Computed properties of Cs2Cd2Cl3Br3 (P-6m2)

The starting structure is that of CsCdBr3 (P6_3/mmc), with half of the Br replaced by Cl in one ordered arrangement.

GPAW relaxed the cell in PBE, with GPAW's PBE PAW data sets, plane waves to 550 eV, Gaussian smearing of 0.02 eV. That geometry also served for the hybrid HSE06@PBE (GPAW). A copy was also relaxed with the machine-learned potential PET-OMAD-S.

Computing times, on virtual CPUs of a shared server
Method | k-points | One run
PBE (GPAW) | 4×4×4 | 2.7 min on 2 CPUs
HSE06@PBE (GPAW) | 2×2×2 | 85 s on 2 CPUs
PET-OMAD-S | n/a | under 1 s on 1 CPU
One run is the wall time to compute the 10-atom cell from scratch, at fixed geometry with those k-points, plus any analysis of its bands, orbitals and charges, which differs between methods.

The formation energy's elemental references include the Br2 molecule.

data_Cs2Cd2Cl3Br3
_symmetry_space_group_name_H-M 'P-6m2'
_symmetry_Int_Tables_number 187
_cell_length_a 7.74
_cell_length_b 7.74
_cell_length_c 6.762
_cell_angle_alpha 90
_cell_angle_beta 90
_cell_angle_gamma 120
loop_
_atom_site_label
_atom_site_fract_x
_atom_site_fract_y
_atom_site_fract_z
Cl1 0.156 0.3121 0
Br1 0.3307 0.1654 0.5
Cd1 0 0 0.246
Cs1 0.3333 0.6667 0.5
Cs2 0.6667 0.3333 0

Property | Method and value
Band gap (eV) | PBE gives 3.15, HSE06@PBE gives 4.26
Formation energy (eV/atom) | PBE gives −1.456, PET-OMAD-S gives −1.456
Volume per atom (Å³) | PBE gives 35.08, PET-OMAD-S gives 31.93
Highest TO phonon at Γ (cm⁻¹) | PBE gives 224, PET-OMAD-S gives 236

In PBE the gap is direct; the valence edge is mainly Br p.

At 0 K, PBE finds almost no stiffness against one strain.